Computed properties of TiVO4 (R-3m)

TiVO4 was built from HfZrO4 (R-3m; itself made from ZrO2 by substitution) by replacing Hf by Ti, then replacing Zr by V.

Method
We optimised the atoms and lattice with plane-wave PBEsol in VASP, keeping the symmetry. For comparison we relaxed it with the machine-learned potential CHGNet 0.3.0.

Computing times, on virtual CPUs of a shared server
Method | k-points | One run
PBEsol (VASP) | 13×13×13 | 4.5 min on 2 CPUs
CHGNet 0.3.0 | n/a | under 1 s on 1 CPU
One run is the wall time to compute the 6-atom cell from scratch, at fixed geometry with those k-points, plus any analysis of its bands, orbitals and charges, which differs between methods.

A machine-learned potential finds that this structure, once disturbed, distorts and gains at least 230 meV per atom. PBEsol often misses the gap of magnetic compounds like this one. The density of states is a broadened average over interpolated bands, and can be 20% or more from the value at the Fermi level itself. Bulk TiVO4 was computed with parallel spins. At its relaxed geometry under PBEsol, the lower of two antiparallel starts ends within 15 meV per magnetic atom, so the true order is left open.

Properties
Method | Formation energy (eV/atom) | Spin moment per atom (μB) | Volume per atom (Å³) | Density of states at E_F (states/eV per atom)
PBEsol | −2.528 | 0.17 | 8.88 | 0.52
CHGNet 0.3.0 | n/a | n/a | 9.34 | n/a

It has no band gap in PBEsol, and the states at the Fermi level are mainly V d.

Experiment
A sample of this composition has been made, with a cell that fits P42/mnm (quoted by Hiroi, 2015).

Stability
At 0 K, CHGNet 0.3.0 finds it unstable, with imaginary vibration at the zone centre (down to 173i cm⁻¹).

Structure
The crystal is trigonal (R-3m). Its primitive cell in JSON:
{"lattice_angstrom": [[-3.3492, 0.0, 0.0], [1.6746, -2.9005, 0.0], [1.6746, 0.9668, 5.4844]], "species": ["O", "O", "O", "O", "V", "Ti"], "fractional": [[0.7533, 0.3766, 0.1299], [0.2547, 0.1273, 0.382], [0.7453, 0.8727, 0.618], [0.2467, 0.6234, 0.8701], [0.0, 0.5, 0.5], [0.0, 0.0, 0.0]]}